Hexagonal Sc4InSiC2 from first principles

This crystal was derived from Sc4InGeC2 (P-6m2) by replacing Ge by Si.

How was it computed?
The geometry is from r2SCAN (our DFT code, 500 eV cutoff) under symmetry constraints. Values from the hybrid HSE06 (our DFT code) and PBEsol (our DFT code) follow a separate relaxation.

Computing times, on virtual CPUs of a shared AMD EPYC server
Method | k-points | One run
r2SCAN (our DFT code) | 14×14×3 | 86 s on 1 CPU
r2SCAN (VASP) | 14×14×3 | not given
PBEsol (our DFT code) | 14×14×3 | 35 s on 1 CPU
r2SCAN+SOC (our DFT code) | 14×14×3 | 2.7 min on 1 CPU
r2SCAN-L (VASP) | 14×14×3 | not given
HSE06 (our DFT code) | 11×11×3 | 69 s on 6 CPUs
HSE12s (our DFT code) | 11×11×3 | 78 s on 6 CPUs
One run is the wall time to compute the 8-atom cell from scratch, at fixed geometry with those k-points, plus any analysis of its bands, orbitals and charges, which differs between methods.

A machine-learned potential finds that this structure, once disturbed, distorts and gains at least 21 meV per atom. The formation energy's elemental references include diamond-cubic C. HSE06 tends to make a metal's bands too wide and its moments too large, so a GGA is often nearer to measurement. The density of states is a broadened average over interpolated bands, and can be 20% or more from the value at the Fermi level itself.

What does the calculation predict?
Property | r2SCAN | HSE06 | PBEsol
Formation energy (eV/atom) | −0.701 | −0.684 | −0.600
Volume per atom (Å³) | 17.48 | 17.41 | 16.99
Bulk modulus (GPa) | n/a | n/a | 99
Density of states at E_F (states/eV per atom) | 0.37 | 0.21 | 0.50
Shear modulus (GPa) | n/a | n/a | 63

It has no band gap in r2SCAN, and the states at the Fermi level are mainly Sc d and In p. It has none in HSE06 or HSE12s either.

What is known of its stability?
At 0 K, PBEsol finds no imaginary vibration at the zone centre, though the machine-learned potential SevenNet-l3i5 finds it unstable, with imaginary vibration in a supercell of 32 atoms (down to 106i cm⁻¹).

Where are the atoms?
The crystal is hexagonal (P-6m2). Its primitive cell in POSCAR format:
Sc4InSiC2
1.0
3.3242 0 0
-1.6621 2.8788 0
0 0 14.6095
C Sc Si In
2 4 1 1
Direct
0.6667 0.3333 0.2632
0.6667 0.3333 0.7368
0 0 0.3492
0 0 0.6508
0.3333 0.6667 0.1807
0.3333 0.6667 0.8193
0.3333 0.6667 0.5
0 0 0